Computed properties of GaB3P3Sb (Cm)

GaB3P3Sb was derived from GaAl3P3Sb (Cm; itself made from AlP by substitution) by replacing Al by B.

Our DFT code relaxed the cell in r2SCAN, with our DFT code's soft PAW datasets, plane waves to 500 eV, Gaussian smearing of 0.1 eV. A copy was also relaxed with the hybrid HSE06 (our DFT code) and PBEsol (our DFT code).

Computing times, on virtual CPUs of a shared AMD EPYC server
Method | k-points | One run
r2SCAN (our DFT code) | 9×6×9 | 1.8 min on 1 CPU
PBEsol (our DFT code) | 9×6×9 | 61 s on 1 CPU
r2SCAN+SOC (our DFT code) | 9×6×9 | 1.9 min on 2 CPUs
MS-B86bl (VASP) | 9×6×9 | not given
HSE06 (our DFT code) | 9×6×9 | 58 s on 6 CPUs
One run is the wall time to compute the 8-atom cell from scratch, at fixed geometry with those k-points, plus any analysis of its bands, orbitals and charges, which differs between methods.

Spin-orbit coupling is left out of the properties listed below, though the crystal holds Sb. The formation energy's elemental references include orthorhombic P.

Monoclinic, Cm (No. 8), with a = 13.066 Å, b = 3.451 Å, c = 6.067 Å, β = 117.4°
B 2a (0.5145, 0, 0.178), 2a (0.7439, 0, 0.102), 2a (0.2413, 0, 0.553)
P 2a (0.5735, 0, 0.935), 2a (0.7961, 0, 0.460), 2a (0.0693, 0, 0.378)
Ga 2a (0.9968, 0, 0.663)
Sb 2a (0.3147, 0, 0.981)

Property | Method and value
Band gap (eV) | r2SCAN gives 0.33, HSE06 gives 0.77, PBEsol gives 0.05
Formation energy (eV/atom) | r2SCAN gives −0.153, HSE06 gives −0.151, PBEsol gives −0.105
Volume per atom (Å³) | r2SCAN gives 15.19, HSE06 gives 15.09, PBEsol gives 14.98
Bulk modulus (GPa) | PBEsol gives 123

In r2SCAN the gap is indirect; the valence edge is mainly P p and B p.

At 0 K, r2SCAN finds no imaginary vibration at the zone centre.